Computed properties of BeSeO4 (I-4)

This crystal was derived from BeSO4 (I-4) by replacing S by Se.

How was it computed?
We optimised the atoms and lattice with plane-wave r2SCAN in our DFT code, keeping the symmetry. We then ran the hybrid r2SCANh (VASP) on the result. For comparison we relaxed it with PBEsol (our DFT code) and the machine-learned potential MACE-MPA-0.

Computing times, on virtual CPUs of a shared Intel Xeon (Granite Rapids) server
Method | k-points | One run
r2SCAN (our DFT code) | 8×8×8 | 1.9 min on 1 CPU
PBEsol (our DFT code) | 8×8×8 | 57 s on 1 CPU
rSCAN (GPAW) | 8×8×8 | not given
r2SCANh (VASP) | 4×4×4 | not given
MACE-MPA-0 | n/a | under 1 s on 1 CPU
One run is the wall time to compute the 6-atom cell from scratch, at fixed geometry with those k-points, plus any analysis of its bands, orbitals and charges, which differs between methods.

Where are the atoms?
Tetragonal, I-4 (No. 82), with a = 4.660 Å, c = 7.108 Å
Be 2d (1/2, 0, 1/4)
O 8g (0.345, 0.251, 0.372)
Se 2a (0, 0, 0)

Be has 4 O at 1.62 Å; Se has 4 O at 1.64 Å.

What does the calculation predict?
Property | r2SCAN | r2SCANh | PBEsol | MACE-MPA-0
Band gap (eV) | 5.19 | 6.17 | 4.29 | n/a
Formation energy (eV/atom) | −1.429 | n/a | −1.374 | −1.485
Volume per atom (Å³) | 12.86 | n/a | 13.06 | 13.63
Mean static permittivity | n/a | n/a | 4.9 | n/a
Bulk modulus (GPa) | 34 | n/a | 30 | 34
Harmonic-mean electron mass (m_e) | 0.733 | n/a | 0.768 | n/a
Mean electronic permittivity | n/a | n/a | 2.79 | n/a
Shear modulus (GPa) | 29 | n/a | 26 | 29
Debye temperature from elasticity (K) | 417 | n/a | 398 | 420
Highest TO phonon at Γ (cm⁻¹) | 906 | n/a | 872 | 845

In r2SCAN the gap is indirect; the valence edge is mainly O p; the conduction edge is mainly O p, Se s and Be s.

What is known of its stability?
At 0 K, r2SCAN finds no imaginary vibration at the zone centre.